Relaxed structures: TiRhCoAl

Films of TiRhCoAl with (110) faces were cut to different thicknesses. Each has the bulk's composition, and bare surfaces. The in-plane lattice was held at the bulk's, and all atoms relaxed.

The (110) surface of TiRhCoAl (P4mm), 4.2 Å film, relaxed in PBEsol (GPAW):
8
Lattice="5.763 0 0 0 4.2534 0 0 0 15.1207" pbc="T T F"
Al 5.74 2.127 6.37
Ti 2.943 2.127 6.467
Rh 1.415 0 6.629
Co 4.31 0 6.749
Co 4.31 2.127 8.372
Rh 1.415 2.127 8.491
Ti 2.943 0 8.654
Al 5.74 0 8.751

The (110) surface of TiRhCoAl (P4mm), 6.4 Å film, relaxed in PBEsol (GPAW):
12
Lattice="5.763 0 0 0 4.2534 0 0 0 17.2413" pbc="T T F"
Ti 2.95 2.127 6.445
Al 5.713 2.127 6.399
Rh 1.393 0 6.61
Co 4.338 0 6.696
Ti 2.964 0 8.621
Al 5.73 0 8.621
Rh 1.451 2.127 8.621
Co 4.29 2.127 8.621
Co 4.338 0 10.545
Rh 1.393 0 10.632
Ti 2.95 2.127 10.796
Al 5.713 2.127 10.843

The (110) surface of TiRhCoAl (P4mm), 8.5 Å film, relaxed in PBEsol (GPAW):
16
Lattice="5.763 0 0 0 4.2534 0 0 0 19.362" pbc="T T F"
Ti 2.947 2.127 6.42
Al 5.715 2.127 6.386
Rh 1.38 0 6.632
Co 4.344 0 6.723
Ti 2.963 0 8.587
Rh 1.445 2.127 8.601
Co 4.303 2.127 8.585
Al 5.718 0 8.682
Al 5.718 2.127 10.68
Rh 1.445 0 10.761
Co 4.303 0 10.777
Ti 2.963 2.127 10.775
Co 4.344 2.127 12.639
Rh 1.38 2.127 12.73
Ti 2.947 0 12.942
Al 5.715 0 12.976
